Relaxed structures: HfPd7

Hydrostatic pressure was applied to HfPd7. The atoms and the lattice relaxed at each pressure.

HfPd7 (Fm-3m), relaxed in r2SCAN (VASP):
{"group": "Fm-3m", "cell": {"a": 7.898}, "sites": [["Hf", "4a", 0, 0, 0], ["Pd", "4b", 0, 0, 0.5], ["Pd", "24d", 0, 0.25, 0.25]]}

HfPd7 (Fm-3m), relaxed in PBEsol (VASP):
{"group": "Fm-3m", "cell": {"a": 7.83}, "sites": [["Hf", "4a", 0, 0, 0], ["Pd", "4b", 0, 0, 0.5], ["Pd", "24d", 0, 0.25, 0.25]]}

HfPd7 (Fm-3m), at 1.5 GPa, relaxed in r2SCAN (VASP):
{"group": "Fm-3m", "cell": {"a": 7.877}, "sites": [["Hf", "4a", 0, 0, 0], ["Pd", "4b", 0, 0, 0.5], ["Pd", "24d", 0, 0.25, 0.25]]}

HfPd7 (Fm-3m), at 1.5 GPa, relaxed in PBEsol (VASP):
{"group": "Fm-3m", "cell": {"a": 7.811}, "sites": [["Hf", "4a", 0, 0, 0], ["Pd", "4b", 0, 0, 0.5], ["Pd", "24d", 0, 0.25, 0.25]]}

HfPd7 (Fm-3m), at 3 GPa, relaxed in r2SCAN (VASP):
{"group": "Fm-3m", "cell": {"a": 7.858}, "sites": [["Hf", "4a", 0, 0, 0], ["Pd", "4b", 0, 0, 0.5], ["Pd", "24d", 0, 0.25, 0.25]]}

HfPd7 (Fm-3m), at 3 GPa, relaxed in PBEsol (VASP):
{"group": "Fm-3m", "cell": {"a": 7.793}, "sites": [["Hf", "4a", 0, 0, 0], ["Pd", "4b", 0, 0, 0.5], ["Pd", "24d", 0, 0.25, 0.25]]}

HfPd7 (Fm-3m), at 4.5 GPa, relaxed in r2SCAN (VASP):
{"group": "Fm-3m", "cell": {"a": 7.839}, "sites": [["Hf", "4a", 0, 0, 0], ["Pd", "4b", 0, 0, 0.5], ["Pd", "24d", 0, 0.25, 0.25]]}

HfPd7 (Fm-3m), at 4.5 GPa, relaxed in PBEsol (VASP):
{"group": "Fm-3m", "cell": {"a": 7.776}, "sites": [["Hf", "4a", 0, 0, 0], ["Pd", "4b", 0, 0, 0.5], ["Pd", "24d", 0, 0.25, 0.25]]}

HfPd7 (Fm-3m), at 6 GPa, relaxed in r2SCAN (VASP):
{"group": "Fm-3m", "cell": {"a": 7.821}, "sites": [["Hf", "4a", 0, 0, 0], ["Pd", "4b", 0, 0, 0.5], ["Pd", "24d", 0, 0.25, 0.25]]}

HfPd7 (Fm-3m), at 6 GPa, relaxed in PBEsol (VASP):
{"group": "Fm-3m", "cell": {"a": 7.758}, "sites": [["Hf", "4a", 0, 0, 0], ["Pd", "4b", 0, 0, 0.5], ["Pd", "24d", 0, 0.25, 0.25]]}
